LiInBr2 (P4/mmm)

LiInBr2 was derived from LiTlBr2 (P4/mmm; itself made from TlBr by substitution) by replacing Tl by In.

We optimised the atoms and lattice with plane-wave PBE in VASP, keeping the symmetry. We then ran the hybrid HSE06@PBE (GPAW) and LAK (VASP) on the result. For comparison we relaxed it with the machine-learned potential PET-OMAD-S.

Computing times, on virtual CPUs of a shared server
Method | k-points | One run
PBE (VASP) | 7×7×1 | not given
LAK (VASP) | 7×7×1 | not given
HSE06@PBE (GPAW) | 4×4×1 | 92 s on 4 CPUs
PET-OMAD-S | n/a | under 1 s on 1 CPU
One run is the wall time to compute the 12-atom cell from scratch, at fixed geometry with those k-points, plus any analysis of its bands, orbitals and charges, which differs between methods.

A machine-learned potential finds that this structure, once disturbed, distorts and gains at least 155 meV per atom. The HSE06@PBE k-mesh misses a band edge, which was reached by a step of 0.13 eV along the PBE bands. The formation energy's elemental references include the Br2 molecule. In PBE, the valence edge lies off the points of symmetry and was only roughly located, which at times puts the hole mass 10% or more off.

The crystal is tetragonal, P4/mmm (No. 123), with a = 3.712 Å, c = 23.500 Å. Its sites are Li 2g (0, 0, 0.3481), 1b (0, 0, 1/2); Br 2h (1/2, 1/2, 0.0914), 2h (1/2, 1/2, 0.2760), 2h (1/2, 1/2, 0.4247); In 2g (0, 0, 0.1828), 1a (0, 0, 0).

Property | Method and value
Band gap (eV) | PBE gives 1.21, HSE06@PBE gives 1.71, LAK gives 1.73
Formation energy (eV/atom) | PBE gives −0.993, PET-OMAD-S gives −1.012
Volume per atom (Å³) | PBE gives 26.98, PET-OMAD-S gives 24.98
Harmonic-mean electron mass (m_e) | PBE gives 0.330
Harmonic-mean hole mass (m_e) | PBE gives 0.78

In PBE the gap is indirect; the valence edge is mainly Br p and In s; the conduction edge is mainly In p and Br p.

At 0 K, PET-OMAD-S finds it unstable, with imaginary vibration at the zone centre (down to 152i cm⁻¹).